Crystal record: ZrTiWN3 (P3m1)

ZrTiWN3 was built from ZrTiNbN3 (P3m1; itself made from TiN by substitution) by replacing Nb by W.

Method
The geometry is from PBEsol (GPAW, 850 eV cutoff) under symmetry constraints. Values from the machine-learned potential PET-OMat-S and PBE (VASP) follow a separate relaxation.

Computing times, on virtual CPUs of a shared server
Method | k-points | One run
PBEsol (GPAW) | 14×14×5 | 2.6 min on 4 CPUs
PBE (VASP) | 14×14×5 | not given
rSCAN (VASP) | 14×14×5 | not given
PET-OMat-S | n/a | under 1 s on 1 CPU
One run is the wall time to compute the 6-atom cell from scratch, at fixed geometry with those k-points, plus any analysis of its bands, orbitals and charges, which differs between methods.

A machine-learned potential finds that this structure, once disturbed, distorts and gains at least 32 meV per atom. The density of states is a broadened average over interpolated bands, and can be 20% or more from the value at the Fermi level itself.

Structure
data_ZrTiWN3
_symmetry_space_group_name_H-M 'P3m1'
_symmetry_Int_Tables_number 156
_cell_length_a 3.057
_cell_length_b 3.057
_cell_length_c 7.623
_cell_angle_alpha 90
_cell_angle_beta 90
_cell_angle_gamma 120
loop_
_atom_site_label
_atom_site_fract_x
_atom_site_fract_y
_atom_site_fract_z
N1 0.3333 0.6667 0.8206
N2 0 0 0.4957
N3 0.6667 0.3333 0.1838
Ti1 0.3333 0.6667 0.3353
Zr1 0 0 0.0051
W1 0.6667 0.3333 0.6595

Stability
At 0 K, PET-OMat-S finds it unstable, with imaginary vibration in a supercell of 24 atoms (down to 208i cm⁻¹).

Properties
Formation energy (eV/atom): PBEsol gives −1.289, PET-OMat-S gives −1.151, PBE gives −1.090
Volume per atom (Å³): PBEsol gives 10.28, PET-OMat-S gives 10.63, PBE gives 10.60
Bulk modulus (GPa): PET-OMat-S gives 288
Density of states at E_F (states/eV per atom): PBEsol gives 0.45, PBE gives 0.48

It has no band gap in PBEsol, and the states at the Fermi level are mainly W d and Ti d.